Relaxed structures: YSc2Ir3

Films of YSc2Ir3 with (110) faces were cut to different thicknesses. Each has the bulk's composition, and bare surfaces. The in-plane lattice was held at the bulk's, and all atoms relaxed.

The (110) surface of YSc2Ir3 (P4/mmm), 4.6 Å film, relaxed in r2SCAN (VASP):
12
Lattice="10.0033 0 0 0 4.6127 0 0 0 15.2806" pbc="T T F"
Y 0 2.306 6.344
Sc 3.394 2.306 6.483
Sc 6.609 2.306 6.483
Ir 1.821 0 6.682
Ir 5.002 0 6.669
Ir 8.183 0 6.682
Ir 1.821 2.306 8.598
Ir 5.002 2.306 8.612
Ir 8.183 2.306 8.598
Sc 3.394 0 8.797
Sc 6.609 0 8.797
Y 0 0 8.937

The (110) surface of YSc2Ir3 (P4/mmm), 4.6 Å film, relaxed in PBEsol (Quantum ESPRESSO):
12
Lattice="9.9474 0 0 0 4.5597 0 0 0 15.2806" pbc="T T F"
Y 0 2.28 6.345
Sc 3.377 2.28 6.481
Sc 6.571 2.28 6.481
Ir 1.81 0 6.713
Ir 4.974 0 6.694
Ir 8.137 0 6.713
Ir 1.81 2.28 8.568
Ir 4.974 2.28 8.587
Ir 8.137 2.28 8.568
Sc 3.377 0 8.8
Sc 6.571 0 8.8
Y 0 0 8.935

The (110) surface of YSc2Ir3 (P4/mmm), 6.8 Å film, relaxed in r2SCAN (VASP):
18
Lattice="10.0033 0 0 0 4.6127 0 0 0 17.5612" pbc="T T F"
Y 0 2.306 6.22
Sc 3.383 2.306 6.489
Sc 6.621 2.306 6.489
Ir 1.852 0 6.579
Ir 5.002 0 6.635
Ir 8.151 0 6.579
Y 0 0 8.781
Sc 3.377 0 8.781
Sc 6.627 0 8.781
Ir 1.78 2.306 8.781
Ir 5.002 2.306 8.781
Ir 8.224 2.306 8.781
Ir 5.002 0 10.926
Ir 1.852 0 10.982
Ir 8.151 0 10.982
Sc 3.383 2.306 11.072
Sc 6.621 2.306 11.072
Y 0 2.306 11.341

The (110) surface of YSc2Ir3 (P4/mmm), 6.8 Å film, relaxed in PBEsol (Quantum ESPRESSO):
18
Lattice="9.9474 0 0 0 4.5597 0 0 0 17.5612" pbc="T T F"
Y 0 2.28 6.245
Sc 3.365 2.28 6.51
Sc 6.582 2.28 6.51
Ir 1.844 0 6.616
Ir 8.104 0 6.616
Ir 4.974 0 6.66
Y 0 0 8.781
Sc 3.36 0 8.781
Sc 6.587 0 8.781
Ir 1.769 2.28 8.781
Ir 4.974 2.28 8.781
Ir 8.178 2.28 8.781
Ir 1.844 0 10.945
Ir 4.974 0 10.901
Ir 8.104 0 10.945
Sc 3.365 2.28 11.052
Sc 6.582 2.28 11.052
Y 0 2.28 11.316

The (110) surface of YSc2Ir3 (P4/mmm), 9.1 Å film, relaxed in r2SCAN (VASP):
24
Lattice="10.0033 0 0 0 4.6127 0 0 0 19.8419" pbc="T T F"
Y 0 2.306 6.174
Sc 3.392 2.306 6.468
Sc 6.611 2.306 6.468
Ir 1.863 0 6.58
Ir 8.14 0 6.58
Ir 5.002 0 6.673
Y 0 0 8.705
Ir 1.792 2.306 8.707
Ir 8.212 2.306 8.707
Sc 3.371 0 8.785
Sc 6.632 0 8.785
Ir 5.002 2.306 8.763
Ir 1.792 0 11.135
Ir 5.002 0 11.079
Ir 8.212 0 11.135
Y 0 2.306 11.136
Sc 3.371 2.306 11.057
Sc 6.632 2.306 11.057
Ir 5.002 2.306 13.169
Ir 1.863 2.306 13.262
Ir 8.14 2.306 13.262
Sc 3.392 0 13.374
Sc 6.611 0 13.374
Y 0 0 13.668

The (110) surface of YSc2Ir3 (P4/mmm), 9.1 Å film, relaxed in PBEsol (Quantum ESPRESSO):
24
Lattice="9.9474 0 0 0 4.5597 0 0 0 19.8419" pbc="T T F"
Y 0 2.28 6.216
Sc 3.375 2.28 6.5
Sc 6.572 2.28 6.5
Ir 1.856 0 6.631
Ir 8.092 0 6.631
Ir 4.974 0 6.714
Y 0 0 8.723
Ir 1.785 2.28 8.72
Ir 8.163 2.28 8.72
Sc 3.354 0 8.801
Sc 6.594 0 8.801
Ir 4.974 2.28 8.773
Sc 3.354 2.28 11.041
Sc 6.594 2.28 11.041
Ir 1.785 0 11.122
Ir 4.974 0 11.069
Ir 8.163 0 11.122
Y 0 2.28 11.119
Ir 4.974 2.28 13.128
Ir 1.856 2.28 13.211
Ir 8.092 2.28 13.211
Sc 3.375 0 13.341
Sc 6.572 0 13.341
Y 0 0 13.626
